Relaxed structures: TiO2

A uniaxial stress strained TiO2 along [001]. Positive strain is tensile. The atoms and the rest of the lattice relaxed, so that the only stress is the imposed one.

TiO2 (I41/amd), -0.8% uniaxial strain along [001], relaxed in r2SCAN (our DFT code):
{"group": "I4_1/amd", "origin": 2, "cell": {"a": 3.787, "c": 9.507}, "sites": [["O", "8e", 0, 0.25, 0.0833], ["Ti", "4a", 0, 0.25, 0.875]]}

TiO2 (I41/amd), -0.8% uniaxial strain along [001], relaxed in PBEsol (our DFT code):
{"group": "I4_1/amd", "origin": 2, "cell": {"a": 3.778, "c": 9.477}, "sites": [["O", "8e", 0, 0.25, 0.0835], ["Ti", "4a", 0, 0.25, 0.875]]}

TiO2 (I41/amd), -0.8% uniaxial strain along [001], relaxed in HSE06 (VASP):
{"group": "I4_1/amd", "origin": 2, "cell": {"a": 3.771, "c": 9.526}, "sites": [["O", "8e", 0, 0.25, 0.0821], ["Ti", "4a", 0, 0.25, 0.875]]}

TiO2 (I41/amd), -0.8% uniaxial strain along [001], relaxed in LDA (CP2K):
{"group": "I4_1/amd", "origin": 2, "cell": {"a": 3.749, "c": 9.383}, "sites": [["O", "8e", 0, 0.25, 0.0839], ["Ti", "4a", 0, 0.25, 0.875]]}

TiO2 (I41/amd), +0.8% uniaxial strain along [001], relaxed in r2SCAN (our DFT code):
{"group": "I4_1/amd", "origin": 2, "cell": {"a": 3.769, "c": 9.661}, "sites": [["O", "8e", 0, 0.25, 0.0813], ["Ti", "4a", 0, 0.25, 0.875]]}

TiO2 (I41/amd), +0.8% uniaxial strain along [001], relaxed in PBEsol (our DFT code):
{"group": "I4_1/amd", "origin": 2, "cell": {"a": 3.761, "c": 9.63}, "sites": [["O", "8e", 0, 0.25, 0.0815], ["Ti", "4a", 0, 0.25, 0.875]]}

TiO2 (I41/amd), +0.8% uniaxial strain along [001], relaxed in HSE06 (VASP):
{"group": "I4_1/amd", "origin": 2, "cell": {"a": 3.753, "c": 9.68}, "sites": [["O", "8e", 0, 0.25, 0.0802], ["Ti", "4a", 0, 0.25, 0.875]]}

TiO2 (I41/amd), +0.8% uniaxial strain along [001], relaxed in LDA (CP2K):
{"group": "I4_1/amd", "origin": 2, "cell": {"a": 3.732, "c": 9.534}, "sites": [["O", "8e", 0, 0.25, 0.0818], ["Ti", "4a", 0, 0.25, 0.875]]}

TiO2 (I41/amd), +1.6% uniaxial strain along [001], relaxed in r2SCAN (our DFT code):
{"group": "I4_1/amd", "origin": 2, "cell": {"a": 3.76, "c": 9.738}, "sites": [["O", "8e", 0, 0.25, 0.0804], ["Ti", "4a", 0, 0.25, 0.875]]}

TiO2 (I41/amd), +1.6% uniaxial strain along [001], relaxed in PBEsol (our DFT code):
{"group": "I4_1/amd", "origin": 2, "cell": {"a": 3.752, "c": 9.707}, "sites": [["O", "8e", 0, 0.25, 0.0805], ["Ti", "4a", 0, 0.25, 0.875]]}

TiO2 (I41/amd), +1.6% uniaxial strain along [001], relaxed in HSE06 (VASP):
{"group": "I4_1/amd", "origin": 2, "cell": {"a": 3.744, "c": 9.756}, "sites": [["O", "8e", 0, 0.25, 0.0793], ["Ti", "4a", 0, 0.25, 0.875]]}

TiO2 (I41/amd), +1.6% uniaxial strain along [001], relaxed in LDA (CP2K):
{"group": "I4_1/amd", "origin": 2, "cell": {"a": 3.723, "c": 9.61}, "sites": [["O", "8e", 0, 0.25, 0.0808], ["Ti", "4a", 0, 0.25, 0.875]]}

TiO2 (I41/amd), +1.6% uniaxial strain along [001], other dimensions held, relaxed in r2SCAN (our DFT code):
{"group": "I4_1/amd", "origin": 2, "cell": {"a": 3.778, "c": 9.738}, "sites": [["O", "8e", 0, 0.25, 0.0804], ["Ti", "4a", 0, 0.25, 0.875]]}

TiO2 (I41/amd), +1.6% uniaxial strain along [001], other dimensions held, relaxed in PBEsol (our DFT code):
{"group": "I4_1/amd", "origin": 2, "cell": {"a": 3.77, "c": 9.707}, "sites": [["O", "8e", 0, 0.25, 0.0806], ["Ti", "4a", 0, 0.25, 0.875]]}

TiO2 (I41/amd), +1.6% uniaxial strain along [001], other dimensions held, relaxed in HSE06 (VASP):
{"group": "I4_1/amd", "origin": 2, "cell": {"a": 3.762, "c": 9.756}, "sites": [["O", "8e", 0, 0.25, 0.0794], ["Ti", "4a", 0, 0.25, 0.875]]}

TiO2 (I41/amd), +1.6% uniaxial strain along [001], other dimensions held, relaxed in LDA (CP2K):
{"group": "I4_1/amd", "origin": 2, "cell": {"a": 3.741, "c": 9.61}, "sites": [["O", "8e", 0, 0.25, 0.0809], ["Ti", "4a", 0, 0.25, 0.875]]}
